Relaxed structures: MgCdSnS3

In MgCdSnS3, a fraction x of the S atoms was replaced by Se. Every composition used one cell of 12 atoms with 6 of these sites, and the atoms and the lattice relaxed.

MgCdSnS3 (Cm), relaxed in HSE06:
{"group": "Cm", "cell": {"a": 6.721, "b": 3.881, "c": 9.604, "beta": 90.02}, "sites": [["Cd", "2a", 0, 0, 0.9882], ["Mg", "2a", 0.3333, 0, 0.6738], ["S", "2a", 0.1668, 0.5, 0.8244], ["S", "2a", 0.3332, 0, 0.1505], ["S", "2a", 0.4999, 0.5, 0.5271], ["Sn", "2a", 0.1668, 0.5, 0.336]]}

MgCdSnS3 (Cm), relaxed in PBEsol:
{"group": "Cm", "cell": {"a": 6.674, "b": 3.854, "c": 9.509, "beta": 90.02}, "sites": [["Cd", "2a", 0, 0, 0.9888], ["Mg", "2a", 0.3333, 0, 0.6741], ["S", "2a", 0.1668, 0.5, 0.8257], ["S", "2a", 0.3332, 0, 0.1501], ["S", "2a", 0.4999, 0.5, 0.5262], ["Sn", "2a", 0.1667, 0.5, 0.3351]]}

MgCdSnS3 (Cm), relaxed in r2SCAN:
{"group": "Cm", "cell": {"a": 6.721, "b": 3.881, "c": 9.625, "beta": 90.02}, "sites": [["Cd", "2a", 0, 0, 0.9883], ["Mg", "2a", 0.3333, 0, 0.6739], ["S", "2a", 0.1668, 0.5, 0.8246], ["S", "2a", 0.3333, 0, 0.1504], ["S", "2a", 0.4999, 0.5, 0.5272], ["Sn", "2a", 0.1667, 0.5, 0.3356]]}

MgCdSnS3 (Cm), relaxed in r2SCAN+D3(BJ)-ATM:
{"group": "Cm", "cell": {"a": 6.69, "b": 3.863, "c": 9.585, "beta": 90.02}, "sites": [["Cd", "2a", 0, 0, 0.9882], ["Mg", "2a", 0.3333, 0, 0.674], ["S", "2a", 0.1667, 0.5, 0.8243], ["S", "2a", 0.3332, 0, 0.1504], ["S", "2a", 0.4999, 0.5, 0.5274], ["Sn", "2a", 0.1668, 0.5, 0.3358]]}

MgCdSnSeS2 (Cm), relaxed in PBEsol:
{"group": "Cm", "cell": {"a": 20.436, "b": 3.908, "c": 6.777, "beta": 109.27}, "sites": [["Cd", "2a", 0.0046, 0.5, 0.4931], ["Cd", "2a", 0.0098, 0, 0.0213], ["Mg", "2a", 0.1588, 0.5, 0.975], ["Mg", "2a", 0.1635, 0, 0.5122], ["S", "2a", 0.0867, 0, 0.7501], ["S", "2a", 0.0875, 0.5, 0.2599], ["S", "2a", 0.2376, 0.5, 0.7377], ["S", "2a", 0.4226, 0.5, 0.2558], ["Se", "2a", 0.2352, 0, 0.2348], ["Se", "2a", 0.4289, 0, 0.7621], ["Sn", "2a", 0.3324, 0, 0.9998], ["Sn", "2a", 0.3325, 0.5, 0.4982]]}

MgCdSnSeS2 (Cm), relaxed in r2SCAN:
{"group": "Cm", "cell": {"a": 20.689, "b": 3.934, "c": 6.828, "beta": 109.22}, "sites": [["Cd", "2a", 0.0051, 0.5, 0.4947], ["Cd", "2a", 0.0099, 0, 0.0205], ["Mg", "2a", 0.1596, 0.5, 0.9744], ["Mg", "2a", 0.1635, 0, 0.5124], ["S", "2a", 0.0872, 0.5, 0.2606], ["S", "2a", 0.0877, 0, 0.7518], ["S", "2a", 0.2363, 0.5, 0.7366], ["S", "2a", 0.4218, 0.5, 0.256], ["Se", "2a", 0.2353, 0, 0.2347], ["Se", "2a", 0.429, 0, 0.7619], ["Sn", "2a", 0.332, 0, 0.9991], ["Sn", "2a", 0.3326, 0.5, 0.4973]]}

MgCdSnSeS2 (Cm), relaxed in r2SCAN+D3(BJ)-ATM:
{"group": "Cm", "cell": {"a": 20.597, "b": 3.916, "c": 6.793, "beta": 109.2}, "sites": [["Cd", "2a", 0.0051, 0.5, 0.4945], ["Cd", "2a", 0.01, 0, 0.0206], ["Mg", "2a", 0.1593, 0.5, 0.9753], ["Mg", "2a", 0.1634, 0, 0.5119], ["S", "2a", 0.0876, 0, 0.7514], ["S", "2a", 0.0877, 0.5, 0.2603], ["S", "2a", 0.2363, 0.5, 0.7368], ["S", "2a", 0.4221, 0.5, 0.256], ["Se", "2a", 0.2351, 0, 0.2347], ["Se", "2a", 0.4289, 0, 0.762], ["Sn", "2a", 0.332, 0, 0.999], ["Sn", "2a", 0.3324, 0.5, 0.4975]]}

MgCdSnSe2S (Cm), relaxed in PBEsol:
{"group": "Cm", "cell": {"a": 20.721, "b": 3.966, "c": 6.866, "beta": 109.34}, "sites": [["Cd", "2a", 0.0051, 0.5, 0.5156], ["Cd", "2a", 0.0104, 0, 0.9995], ["Mg", "2a", 0.1638, 0.5, 0.333], ["Mg", "2a", 0.164, 0, 0.8284], ["S", "2a", 0.0882, 0.5, 0.9192], ["S", "2a", 0.2354, 0.5, 0.7364], ["Se", "2a", 0.086, 0, 0.4205], ["Se", "2a", 0.2375, 0, 0.236], ["Se", "2a", 0.4217, 0.5, 0.5916], ["Se", "2a", 0.4266, 0, 0.0902], ["Sn", "2a", 0.3276, 0, 0.67], ["Sn", "2a", 0.3337, 0.5, 0.1596]]}

MgCdSnSe2S (Cm), relaxed in r2SCAN:
{"group": "Cm", "cell": {"a": 20.966, "b": 3.992, "c": 6.914, "beta": 109.16}, "sites": [["Cd", "2a", 0.0056, 0.5, 0.5155], ["Cd", "2a", 0.0106, 0, 0.0006], ["Mg", "2a", 0.1641, 0.5, 0.3338], ["Mg", "2a", 0.1642, 0, 0.8282], ["S", "2a", 0.0884, 0.5, 0.9195], ["S", "2a", 0.2345, 0.5, 0.7335], ["Se", "2a", 0.0866, 0, 0.4212], ["Se", "2a", 0.2369, 0, 0.2353], ["Se", "2a", 0.4216, 0.5, 0.5903], ["Se", "2a", 0.4262, 0, 0.0898], ["Sn", "2a", 0.3267, 0, 0.6689], ["Sn", "2a", 0.3346, 0.5, 0.1633]]}

MgCdSnSe2S (Cm), relaxed in r2SCAN+D3(BJ)-ATM:
{"group": "Cm", "cell": {"a": 20.874, "b": 3.973, "c": 6.88, "beta": 109.16}, "sites": [["Cd", "2a", 0.0056, 0.5, 0.5156], ["Cd", "2a", 0.0105, 0, 0.0006], ["Mg", "2a", 0.1639, 0.5, 0.3332], ["Mg", "2a", 0.164, 0, 0.8283], ["S", "2a", 0.0887, 0.5, 0.92], ["S", "2a", 0.2345, 0.5, 0.7338], ["Se", "2a", 0.0868, 0, 0.4215], ["Se", "2a", 0.237, 0, 0.2354], ["Se", "2a", 0.4215, 0.5, 0.5905], ["Se", "2a", 0.4264, 0, 0.09], ["Sn", "2a", 0.3268, 0, 0.6689], ["Sn", "2a", 0.3343, 0.5, 0.1622]]}

Mg2Cd2Sn2Se5S (Cm), relaxed in PBEsol:
{"group": "Cm", "cell": {"a": 20.83, "b": 3.995, "c": 6.919, "beta": 109.31}, "sites": [["Cd", "2a", 0.0054, 0, 0.9994], ["Cd", "2a", 0.0079, 0.5, 0.5135], ["Mg", "2a", 0.1594, 0.5, 0.9825], ["Mg", "2a", 0.1619, 0, 0.5065], ["S", "2a", 0.0878, 0, 0.7545], ["Se", "2a", 0.0863, 0.5, 0.2539], ["Se", "2a", 0.2374, 0, 0.2356], ["Se", "2a", 0.2379, 0.5, 0.7391], ["Se", "2a", 0.4251, 0.5, 0.2604], ["Se", "2a", 0.4261, 0, 0.7563], ["Sn", "2a", 0.3312, 0.5, 0.494], ["Sn", "2a", 0.3336, 0, 0.0044]]}

Mg2Cd2Sn2Se5S (Cm), relaxed in r2SCAN:
{"group": "Cm", "cell": {"a": 21.083, "b": 4.023, "c": 6.969, "beta": 109.23}, "sites": [["Cd", "2a", 0.0055, 0, 0.9998], ["Cd", "2a", 0.0078, 0.5, 0.5131], ["Mg", "2a", 0.1595, 0.5, 0.982], ["Mg", "2a", 0.1618, 0, 0.5074], ["S", "2a", 0.0887, 0, 0.7553], ["Se", "2a", 0.0869, 0.5, 0.2547], ["Se", "2a", 0.2369, 0.5, 0.7379], ["Se", "2a", 0.2378, 0, 0.2355], ["Se", "2a", 0.4242, 0.5, 0.2595], ["Se", "2a", 0.4269, 0, 0.7566], ["Sn", "2a", 0.331, 0.5, 0.4942], ["Sn", "2a", 0.3331, 0, 0.0039]]}

Mg2Cd2Sn2Se5S (Cm), relaxed in r2SCAN+D3(BJ)-ATM:
{"group": "Cm", "cell": {"a": 20.988, "b": 4.003, "c": 6.935, "beta": 109.22}, "sites": [["Cd", "2a", 0.0057, 0, 0.9998], ["Cd", "2a", 0.008, 0.5, 0.5134], ["Mg", "2a", 0.1596, 0.5, 0.9827], ["Mg", "2a", 0.1618, 0, 0.5067], ["S", "2a", 0.0886, 0, 0.7553], ["Se", "2a", 0.087, 0.5, 0.2547], ["Se", "2a", 0.2368, 0.5, 0.738], ["Se", "2a", 0.2374, 0, 0.2353], ["Se", "2a", 0.4244, 0.5, 0.2597], ["Se", "2a", 0.4265, 0, 0.7565], ["Sn", "2a", 0.331, 0.5, 0.4942], ["Sn", "2a", 0.3331, 0, 0.0036]]}

MgCdSnSe3 (Cm), relaxed in HSE06:
{"group": "Cm", "cell": {"a": 7.022, "b": 4.056, "c": 9.974, "beta": 90.03}, "sites": [["Cd", "2a", 0, 0, 0.99], ["Mg", "2a", 0.3334, 0, 0.6727], ["Se", "2a", 0.1669, 0.5, 0.826], ["Se", "2a", 0.3331, 0, 0.1521], ["Se", "2a", 0.4998, 0.5, 0.5239], ["Sn", "2a", 0.1668, 0.5, 0.3353]]}

MgCdSnSe3 (Cm), relaxed in PBEsol:
{"group": "Cm", "cell": {"a": 6.972, "b": 4.028, "c": 9.872, "beta": 90.01}, "sites": [["Cd", "2a", 0, 0, 0.9905], ["Mg", "2a", 0.3333, 0, 0.673], ["Se", "2a", 0.0001, 0, 0.5231], ["Se", "2a", 0.1666, 0.5, 0.8274], ["Se", "2a", 0.3336, 0, 0.1517], ["Sn", "2a", 0.1665, 0.5, 0.3344]]}

MgCdSnSe3 (Cm), relaxed in r2SCAN:
{"group": "Cm", "cell": {"a": 7.02, "b": 4.056, "c": 9.995, "beta": 90.04}, "sites": [["Cd", "2a", 0.5, 0.5, 0.99], ["Mg", "2a", 0.3334, 0, 0.6728], ["Se", "2a", 0.1671, 0.5, 0.8262], ["Se", "2a", 0.333, 0, 0.152], ["Se", "2a", 0.4998, 0.5, 0.5241], ["Sn", "2a", 0.1668, 0.5, 0.3349]]}

MgCdSnSe3 (Cm), relaxed in r2SCAN+D3(BJ)-ATM:
{"group": "Cm", "cell": {"a": 6.987, "b": 4.036, "c": 9.95, "beta": 90.03}, "sites": [["Cd", "2a", 0, 0, 0.9898], ["Mg", "2a", 0.3333, 0, 0.673], ["Se", "2a", 0.1669, 0.5, 0.8259], ["Se", "2a", 0.3332, 0, 0.152], ["Se", "2a", 0.4998, 0.5, 0.5242], ["Sn", "2a", 0.1668, 0.5, 0.335]]}
